Relaxed structures: TiSSe

Sheets with different numbers of (0001) layers were taken from layered TiSSe, stacked as in the bulk. Each sheet stands free in vacuum, and its atoms and in-plane lattice relaxed.

A sheet of TiSSe (P-3m1), 1 layer, relaxed in PBE+D3(BJ) (VASP):
3
Lattice="3.3765 0 0 -1.6882 2.9241 0 0 0 16.1017" pbc="T T F"
Se 0 1.949 6.485
Ti 1.688 0.975 8.189
S 0 1.949 9.612

A sheet of TiSSe (P-3m1), 2 layers, relaxed in PBE+D3(BJ) (VASP):
6
Lattice="3.3731 0 0 -1.6866 2.9212 0 0 0 22.0207" pbc="T T F"
Se 0 1.947 6.423
Ti 1.687 0.974 8.126
S 0 1.947 9.546
S 1.687 0.974 12.475
Ti 0 1.947 13.894
Se 1.687 0.974 15.598

A sheet of TiSSe (P-3m1), 3 layers, relaxed in PBE+D3(BJ) (VASP):
9
Lattice="3.3745 0 0 -1.6872 2.9224 0 0 0 28.0524" pbc="T T F"
Se 0 1.948 6.368
Ti 1.687 0.974 8.07
S 0 1.948 9.49
S 1.687 0.974 12.408
Ti 0 1.948 13.825
Se 1.687 0.974 15.522
Se 0 1.948 18.566
Ti 1.687 0.974 20.264
S 0 1.948 21.688

A sheet of TiSSe (P-3m1), 4 layers, relaxed in PBE+D3(BJ) (VASP):
12
Lattice="3.376 0 0 -1.688 2.9237 0 0 0 33.9714" pbc="T T F"
Se 0 1.949 6.372
Ti 1.688 0.975 8.072
S 0 1.949 9.493
S 1.688 0.975 12.39
Ti 0 1.949 13.805
Se 1.688 0.975 15.497
Se 0 1.949 18.474
Ti 1.688 0.975 20.167
S 0 1.949 21.582
S 1.688 0.975 24.479
Ti 0 1.949 25.899
Se 1.688 0.975 27.599
